BaY2FeO6 (R-3)

BaY2FeO6 was built from SrSc2FeO6 (R-3; itself made from CaLa2FeO6 by substitution) by replacing Sr by Ba, then replacing Sc by Y.

Structure relaxed by r2SCAN in the program VASP. Relaxed separately: PBEsol (VASP) and the machine-learned potential MACE-MPA-0.

Computing times, on virtual CPUs of a shared Intel Xeon server
Method | k-points | One run
r2SCAN (VASP) | 7×7×7 | not given
r2SCAN (GPAW) | 7×7×7 | 10 min on 8 CPUs
PBEsol (VASP) | 7×7×7 | not given
rSCAN (VASP) | 7×7×7 | not given
MACE-MPA-0 | n/a | under 1 s on 1 CPU
One run is the wall time to compute the 10-atom cell from scratch, at fixed geometry with those k-points, plus any analysis of its bands, orbitals and charges, which differs between methods.

r2SCAN tends to overstate a metal's moments. r2SCAN often misses the gap of magnetic compounds like this one. The density of states is a broadened average over interpolated bands, and can be 20% or more from the value at the Fermi level itself. The spins were started parallel, and another order may lie lower.

The crystal is trigonal, R-3 (No. 148, hexagonal axes), with a = 6.012 Å, c = 14.204 Å. Its sites are O 18f (0.2735, 0.2456, 0.0837); Y 6c (0, 0, 0.2076); Fe 3a (0, 0, 0); Ba 3b (0, 0, 1/2).

At 0 K, MACE-MPA-0 finds it unstable, with imaginary vibration in a supercell of 80 atoms (down to 29i cm⁻¹).

Property | Method and value
Formation energy (eV/atom) | r2SCAN gives −2.797
Spin moment per atom (μB) | r2SCAN gives 0.40, PBEsol gives 0.20
Volume per atom (Å³) | r2SCAN gives 14.82, MACE-MPA-0 gives 15.72
Bulk modulus (GPa) | MACE-MPA-0 gives 73
Density of states at E_F (states/eV per atom) | r2SCAN gives 0.47, PBEsol gives 0.49

It has no band gap in r2SCAN, and the states at the Fermi level are mainly O p and Fe d.